Relaxed structures: CdZn4Se3Te2

In CdZn4Se3Te2, every Cd atom was replaced by Be or Hg. Each began in the structure of CdZn4Se3Te2, and the atoms and the lattice relaxed within its symmetry.

CdZn4Se3Te2 (Imm2), relaxed in r2SCAN (our DFT code):
{"group": "Imm2", "cell": {"a": 4.185, "b": 4.206, "c": 29.731}, "sites": [["Cd", "2a", 0, 0, 0.497], ["Se", "2b", 0, 0.5, 0.2469], ["Se", "2b", 0, 0.5, 0.4428], ["Se", "2b", 0, 0.5, 0.6569], ["Te", "2b", 0, 0.5, 0.059], ["Te", "2b", 0, 0.5, 0.8449], ["Zn", "2a", 0, 0, 0.1113], ["Zn", "2a", 0, 0, 0.292], ["Zn", "2a", 0, 0, 0.7017], ["Zn", "2a", 0, 0, 0.8975]]}

CdZn4Se3Te2 (Imm2), relaxed in LDA (CP2K):
{"group": "Imm2", "cell": {"a": 4.128, "b": 4.146, "c": 29.279}, "sites": [["Cd", "2b", 0, 0.5, 0.4969], ["Se", "2a", 0, 0, 0.2469], ["Se", "2a", 0, 0, 0.4428], ["Se", "2a", 0, 0, 0.6568], ["Te", "2a", 0, 0, 0.059], ["Te", "2a", 0, 0, 0.845], ["Zn", "2b", 0, 0.5, 0.1113], ["Zn", "2b", 0, 0.5, 0.292], ["Zn", "2b", 0, 0.5, 0.7017], ["Zn", "2b", 0, 0.5, 0.8976]]}

BeZn4Se3Te2 (Imm2), relaxed in r2SCAN (our DFT code):
{"group": "Imm2", "cell": {"a": 4.063, "b": 4.074, "c": 28.796}, "sites": [["Be", "2a", 0, 0, 0.5027], ["Se", "2b", 0, 0.5, 0.0433], ["Se", "2b", 0, 0.5, 0.2533], ["Se", "2b", 0, 0.5, 0.8501], ["Te", "2b", 0, 0.5, 0.4551], ["Te", "2b", 0, 0.5, 0.6486], ["Zn", "2a", 0, 0, 0.0923], ["Zn", "2a", 0, 0, 0.3016], ["Zn", "2a", 0, 0, 0.7047], ["Zn", "2a", 0, 0, 0.8984]]}

BeZn4Se3Te2 (Imm2), relaxed in PBEsol (our DFT code):
{"group": "Imm2", "cell": {"a": 4.035, "b": 4.046, "c": 28.595}, "sites": [["Be", "2b", 0, 0.5, 0.5028], ["Se", "2a", 0, 0, 0.043], ["Se", "2a", 0, 0, 0.2533], ["Se", "2a", 0, 0, 0.8503], ["Te", "2a", 0, 0, 0.4554], ["Te", "2a", 0, 0, 0.6484], ["Zn", "2b", 0, 0.5, 0.092], ["Zn", "2b", 0, 0.5, 0.3016], ["Zn", "2b", 0, 0.5, 0.7046], ["Zn", "2b", 0, 0.5, 0.8986]]}

HgZn4Se3Te2 (Imm2), relaxed in PBEsol (our DFT code):
{"group": "Imm2", "cell": {"a": 4.164, "b": 4.181, "c": 29.532}, "sites": [["Hg", "2a", 0, 0, 0.4973], ["Se", "2b", 0, 0.5, 0.2469], ["Se", "2b", 0, 0.5, 0.4422], ["Se", "2b", 0, 0.5, 0.6569], ["Te", "2b", 0, 0.5, 0.0593], ["Te", "2b", 0, 0.5, 0.8448], ["Zn", "2a", 0, 0, 0.1114], ["Zn", "2a", 0, 0, 0.292], ["Zn", "2a", 0, 0, 0.7018], ["Zn", "2a", 0, 0, 0.8973]]}

HgZn4Se3Te2 (Imm2), relaxed in LDA (CP2K):
{"group": "Imm2", "cell": {"a": 4.132, "b": 4.149, "c": 29.32}, "sites": [["Hg", "2b", 0, 0.5, 0.4971], ["Se", "2a", 0, 0, 0.2469], ["Se", "2a", 0, 0, 0.4421], ["Se", "2a", 0, 0, 0.6571], ["Te", "2a", 0, 0, 0.0595], ["Te", "2a", 0, 0, 0.8448], ["Zn", "2b", 0, 0.5, 0.1116], ["Zn", "2b", 0, 0.5, 0.2919], ["Zn", "2b", 0, 0.5, 0.7019], ["Zn", "2b", 0, 0.5, 0.8973]]}
